Relaxed structures: ScZrN2

Films of ScZrN2 were cut with (10-10) or (11-20) faces. Each has the bulk's composition, and bare surfaces. Indices refer to the conventional cell of the ordered crystal (R-3m). On the cubic axes of the simpler crystal in which Sc and Zr aren't told apart, (10-10) is of the type {211} and (11-20) is of the type {110}. The in-plane lattice was held at the bulk's, and all atoms relaxed.

The (10-10) surface of ScZrN2 (R-3m), 9.2 Å film, relaxed in r2SCAN:
40
Lattice="15.7396 0 0 0 3.2105 0 0 0 21.279" pbc="T T F"
Zr 2.532 1.605 6.609
N 6.443 1.605 6.736
Sc 10.466 1.605 6.653
N 14.347 1.605 6.73
Sc 5.333 0 7.242
Zr 13.26 0 7.256
N 1.382 0 7.435
N 9.286 0 7.442
Zr 7.804 1.605 8.153
N 3.824 1.605 8.251
Sc 15.699 1.605 8.287
N 11.746 1.605 8.355
N 6.574 0 9.246
Zr 2.595 0 9.29
Sc 10.497 0 9.269
N 14.398 0 9.273
Sc 5.254 1.605 10.137
N 1.281 1.605 10.2
N 9.167 1.605 10.21
Zr 13.1 1.605 10.164
N 3.966 0 11.079
Zr 7.886 0 11.115
N 11.82 0 11.069
Sc 15.732 0 11.142
Zr 2.652 1.605 11.989
N 6.588 1.605 12.006
Sc 10.49 1.605 12.01
N 14.412 1.605 12.033
N 9.24 0 12.924
N 1.422 0 13.028
Sc 5.287 0 12.992
Zr 13.182 0 13.126
N 3.865 1.605 13.845
N 11.7 1.605 13.837
Zr 7.726 1.605 14.023
Sc 15.653 1.605 14.037
N 6.64 0 14.549
N 14.543 0 14.543
Sc 10.52 0 14.626
Zr 2.714 0 14.67

The (10-10) surface of ScZrN2 (R-3m), 9.2 Å film, relaxed in PBEsol:
40
Lattice="15.6215 0 0 0 3.1876 0 0 0 21.279" pbc="T T F"
Zr 2.508 1.594 6.649
Sc 10.386 1.594 6.687
N 6.404 1.594 6.761
N 14.252 1.594 6.753
Sc 5.313 0 7.309
Zr 13.172 0 7.32
N 1.373 0 7.44
N 9.227 0 7.448
Zr 7.765 1.594 8.193
N 3.807 1.594 8.26
Sc 15.593 1.594 8.317
N 11.663 1.594 8.357
Zr 2.583 0 9.308
N 6.517 0 9.251
Sc 10.422 0 9.286
N 14.298 0 9.271
Sc 5.215 1.594 10.15
N 1.265 1.594 10.194
N 9.099 1.594 10.2
Zr 13.004 1.594 10.178
N 3.942 0 11.085
Zr 7.825 0 11.101
N 11.729 0 11.079
Sc 15.614 0 11.13
Zr 2.624 1.594 11.971
N 6.531 1.594 12.008
Sc 10.407 1.594 11.993
N 14.312 1.594 12.028
N 9.165 0 12.922
N 1.401 0 13.019
Sc 5.236 0 12.963
Zr 13.063 0 13.086
N 3.834 1.594 13.84
N 11.601 1.594 13.831
Zr 7.657 1.594 13.959
Sc 15.516 1.594 13.97
N 6.577 0 14.527
N 14.424 0 14.518
Zr 2.7 0 14.63
Sc 10.443 0 14.592

The (11-20) surface of ScZrN2 (R-3m), 11.2 Å film, relaxed in r2SCAN:
28
Lattice="5.5643 -0.001 0 -1.8514 5.2434 0 0 0 22.5598" pbc="T T F"
Zr 2.782 0 6.586
N 0.964 1.289 6.577
Sc -0.926 2.622 6.608
N 2.749 3.953 6.577
Sc 0 0 8.004
N 3.717 1.316 8.015
Zr 1.856 2.621 7.966
N -0.005 3.926 8.015
Zr 2.782 0 9.679
N 0.936 1.313 9.704
Sc -0.926 2.622 9.696
N 2.777 3.929 9.704
Sc 0 0 11.28
N 3.717 1.321 11.28
Zr 1.856 2.621 11.28
N -0.004 3.922 11.28
Zr 2.782 0 12.881
N 0.936 1.313 12.855
Sc -0.926 2.622 12.864
N 2.777 3.929 12.855
N 3.717 1.316 14.545
N -0.005 3.926 14.545
Sc 0 0 14.556
Zr 1.856 2.621 14.593
Zr 2.782 0 15.974
N 0.964 1.289 15.983
Sc -0.926 2.622 15.952
N 2.749 3.953 15.983

The (11-20) surface of ScZrN2 (R-3m), 11.2 Å film, relaxed in PBEsol:
28
Lattice="5.5228 -0.0016 0 -1.8383 5.2061 0 0 0 22.5598" pbc="T T F"
Zr 2.761 -0.001 6.624
N 0.955 1.279 6.598
Sc -0.919 2.603 6.638
N 2.73 3.925 6.598
Sc 0 0 8.033
N 3.689 1.302 8.037
Zr 1.842 2.602 8.001
N -0.005 3.902 8.037
Zr 2.761 -0.001 9.697
N 0.925 1.304 9.712
Sc -0.919 2.603 9.706
N 2.76 3.901 9.712
Sc 0 0 11.28
N 3.693 1.311 11.28
Zr 1.842 2.602 11.28
N -0.008 3.894 11.28
N 0.925 1.304 12.847
N 2.76 3.901 12.847
Zr 2.761 -0.001 12.863
Sc -0.919 2.603 12.854
Sc 0 0 14.527
N 3.689 1.302 14.523
N -0.005 3.902 14.523
Zr 1.842 2.602 14.559
Zr 2.761 -0.001 15.936
Sc -0.919 2.603 15.922
N 0.955 1.279 15.962
N 2.73 3.925 15.962
